Computed properties of Ta2NbSbO10 (Pmm2)

This crystal was modelled from Ta2NbVO10 (Pmm2; itself made from Ta2O5 by substitution) by replacing V by Sb.

Method
PBEsol: plane-wave DFT, gave the structure
PBE0: hybrid DFT, at the PBEsol geometry
PET-OMat-S+D3(BJ): machine-learned potential, relaxed for itself

Computing times, on virtual CPUs of a shared Intel Xeon (Granite Rapids) server
Method | k-points | One run
PBEsol | 7×4×4 | 1.9 min on 1 CPU
r2SCAN | 7×4×4 | 90 s on 1 CPU
PBE0 | 4×2×2 | 2.9 min on 2 CPUs
PET-OMat-S+D3(BJ) | n/a | under 1 s on 1 CPU
One run is the wall time to compute the 14-atom cell from scratch, at fixed geometry with those k-points, plus any analysis of its bands, orbitals and charges, which differs between methods.

A machine-learned potential finds that this structure, once disturbed, distorts and gains at least 38 meV per atom.

Structure
data_Ta2NbSbO10
_symmetry_space_group_name_H-M 'Pmm2'
_symmetry_Int_Tables_number 25
_cell_length_a 3.799
_cell_length_b 7.379
_cell_length_c 6.191
_cell_angle_alpha 90
_cell_angle_beta 90
_cell_angle_gamma 90
loop_
_atom_site_label
_atom_site_fract_x
_atom_site_fract_y
_atom_site_fract_z
O1 0.5 0.2854 0.025
O2 0.5 0.5 0.5567
O3 0.5 0 0.4249
O4 0 0.2889 0.334
O5 0 0.5 0.8506
O6 0 0.1662 0.7106
O7 0 0 0.1092
Sb1 0 0.5 0.5264
Nb1 0 0 0.4665
Ta1 0 0.2509 0.0002

Properties
Property | Method and value
Band gap (eV) | PBEsol gives 0.92, PBE0 gives 3.26
Formation energy (eV/atom) | PBEsol gives −2.382
Volume per atom (Å³) | PBEsol gives 12.40, PET-OMat-S+D3(BJ) gives 12.69
Harmonic-mean electron mass (m_e) | PBEsol gives 0.578
Harmonic-mean hole mass (m_e) | PBEsol gives 1.86

In PBEsol the gap is indirect; the valence edge is mainly O p; the conduction edge is mainly Sb s, Ta d and O p.

Stability
At 0 K, PBEsol finds it unstable against strain.